Relaxed structures: ScRhZn4

In ScRhZn4, one Sc atom in 4 was replaced by Ti, Nb or W. All runs used one cell of 24 atoms, in which the atoms and the lattice relaxed.

Ti substituting for Sc in ScRhZn4 (F-43m), 1 in 4, spin-polarized, relaxed in r2SCAN:
{"group": "P-43m", "cell": {"a": 6.987}, "sites": [["Rh", "4e", 0.2514, 0.2514, 0.2514], ["Sc", "3c", 0, 0.5, 0.5], ["Ti", "1a", 0, 0, 0], ["Zn", "4e", 0.3751, 0.3751, 0.6249], ["Zn", "12i", 0.1224, 0.1224, 0.6278]]}

Ti substituting for Sc in ScRhZn4 (F-43m), 1 in 4, spin-polarized, relaxed in PBEsol:
{"group": "P-43m", "cell": {"a": 6.948}, "sites": [["Rh", "4e", 0.2507, 0.2507, 0.2507], ["Sc", "3c", 0, 0.5, 0.5], ["Ti", "1a", 0, 0, 0], ["Zn", "4e", 0.3751, 0.3751, 0.6249], ["Zn", "12i", 0.1225, 0.1225, 0.6279]]}

Ti substituting for Sc in ScRhZn4 (F-43m), 1 in 4, spin-polarized, relaxed in r2SCAN+D3(BJ)-ATM:
{"group": "P-43m", "cell": {"a": 6.962}, "sites": [["Rh", "4e", 0.2514, 0.2514, 0.2514], ["Sc", "3c", 0, 0.5, 0.5], ["Ti", "1a", 0, 0, 0], ["Zn", "4e", 0.3751, 0.3751, 0.6249], ["Zn", "12i", 0.1224, 0.1224, 0.6278]]}

Nb substituting for Sc in ScRhZn4 (F-43m), 1 in 4, spin-polarized, relaxed in r2SCAN:
{"group": "P-43m", "cell": {"a": 7.002}, "sites": [["Nb", "1a", 0, 0, 0], ["Rh", "4e", 0.2526, 0.2526, 0.2526], ["Sc", "3c", 0, 0.5, 0.5], ["Zn", "4e", 0.3751, 0.3751, 0.6249], ["Zn", "12i", 0.1224, 0.1224, 0.628]]}

Nb substituting for Sc in ScRhZn4 (F-43m), 1 in 4, spin-polarized, relaxed in PBEsol:
{"group": "P-43m", "cell": {"a": 6.962}, "sites": [["Nb", "1a", 0, 0, 0], ["Rh", "4e", 0.2521, 0.2521, 0.2521], ["Sc", "3c", 0, 0.5, 0.5], ["Zn", "4e", 0.3752, 0.3752, 0.6248], ["Zn", "12i", 0.1224, 0.1224, 0.6284]]}

Nb substituting for Sc in ScRhZn4 (F-43m), 1 in 4, spin-polarized, relaxed in r2SCAN+D3(BJ)-ATM:
{"group": "P-43m", "cell": {"a": 6.977}, "sites": [["Nb", "1a", 0, 0, 0], ["Rh", "4e", 0.2525, 0.2525, 0.2525], ["Sc", "3c", 0, 0.5, 0.5], ["Zn", "4e", 0.3751, 0.3751, 0.6249], ["Zn", "12i", 0.1225, 0.1225, 0.6279]]}

W substituting for Sc in ScRhZn4 (F-43m), 1 in 4, spin-polarized, relaxed in r2SCAN:
{"group": "P-43m", "cell": {"a": 6.984}, "sites": [["Rh", "4e", 0.251, 0.251, 0.251], ["Sc", "3c", 0, 0.5, 0.5], ["W", "1a", 0, 0, 0], ["Zn", "4e", 0.375, 0.375, 0.625], ["Zn", "12i", 0.1214, 0.1214, 0.6305]]}

W substituting for Sc in ScRhZn4 (F-43m), 1 in 4, spin-polarized, relaxed in PBEsol:
{"group": "P-43m", "cell": {"a": 6.946}, "sites": [["Rh", "4e", 0.2512, 0.2512, 0.2512], ["Sc", "3c", 0, 0.5, 0.5], ["W", "1a", 0, 0, 0], ["Zn", "4e", 0.3749, 0.3749, 0.6251], ["Zn", "12i", 0.1214, 0.1214, 0.6305]]}

W substituting for Sc in ScRhZn4 (F-43m), 1 in 4, spin-polarized, relaxed in r2SCAN+D3(BJ)-ATM:
{"group": "P-43m", "cell": {"a": 6.96}, "sites": [["Rh", "4e", 0.2511, 0.2511, 0.2511], ["Sc", "3c", 0, 0.5, 0.5], ["W", "1a", 0, 0, 0], ["Zn", "4e", 0.375, 0.375, 0.625], ["Zn", "12i", 0.1215, 0.1215, 0.6304]]}
